Crystal record: Hg2Zn2S2TeSe (Cm)

Hg2Zn2S2TeSe was derived from HgZnSSe (Cm; itself made from ZnSe by substitution) by replacing 50% of the Se by Te in an ordered pattern.

The geometry is from HSE06 (VASP, 450 eV cutoff) under symmetry constraints. Values from r2SCAN (VASP) and the machine-learned potential PET-MAD-S 1.6+D3(BJ) follow a separate relaxation.

Computing times, on virtual CPUs of a shared Intel Xeon server
Method | k-points | One run
HSE06 (VASP) | 4×2×4 | 6.8 min on 16 CPUs
r2SCAN (VASP) | 7×4×7 | 4.3 min on 12 CPUs
mBJ (VASP) | 7×4×7 | 4.1 min on 2 CPUs
CAM-B3LYP (VASP) | 4×3×4 | 9.7 min on 16 CPUs
PET-MAD-S 1.6+D3(BJ) | n/a | under 1 s on 1 CPU
One run is the wall time to compute the 8-atom cell from scratch, at fixed geometry with those k-points, plus any analysis of its bands, orbitals and charges, which differs between methods. Semilocal runs correct the energies, forces and stresses of HSE06 (VASP) for a coarse k-mesh, and a single run's time leaves them out.

Spin-orbit coupling is left out of the properties listed below, though the crystal holds Hg and Te. The formation energy's elemental references include the S8 molecule. The HSE06 k-mesh is coarse, which can put its gap about 0.05 eV off.

data_Hg2Zn2S2TeSe
_symmetry_space_group_name_H-M 'Cm'
_symmetry_Int_Tables_number 8
_cell_length_a 15.306
_cell_length_b 4.158
_cell_length_c 7.276
_cell_angle_alpha 90
_cell_angle_beta 117.01
_cell_angle_gamma 90
loop_
_atom_site_label
_atom_site_fract_x
_atom_site_fract_y
_atom_site_fract_z
S1 0.08 0 0.433
S2 0.8138 0 0.4851
Zn1 0.2559 0 0.5661
Zn2 0.9944 0 0.6473
Te1 0.3144 0 0.9664
Se1 0.5435 0 0.8588
Hg1 0.5131 0 0.2059
Hg2 0.7348 0 0.0875

Method | Band gap (eV) | Formation energy (eV/atom) | Volume per atom (Å³)
HSE06 | 0.66 | −0.483 | 25.78
r2SCAN | 0.18 | −0.457 | 25.54
PET-MAD-S 1.6+D3(BJ) | n/a | −0.501 | 25.09

In HSE06 the valence edge is mainly Te p. CAM-B3LYP typically makes a semiconductor's gap 2.5 eV too wide. The hybrid CAM-B3LYP in the program VASP disagrees on the band gap, giving 3.13 eV. N12 in the program VASP disagrees on the formation energy, giving −0.315 eV/atom.

At 0 K, PBEsol in the program VASP finds a vibration that is very soft or unstable. Its HSE06 energy of mixing from HgZnSSe and HgZnSTe in the Cm structure is +7 meV/atom.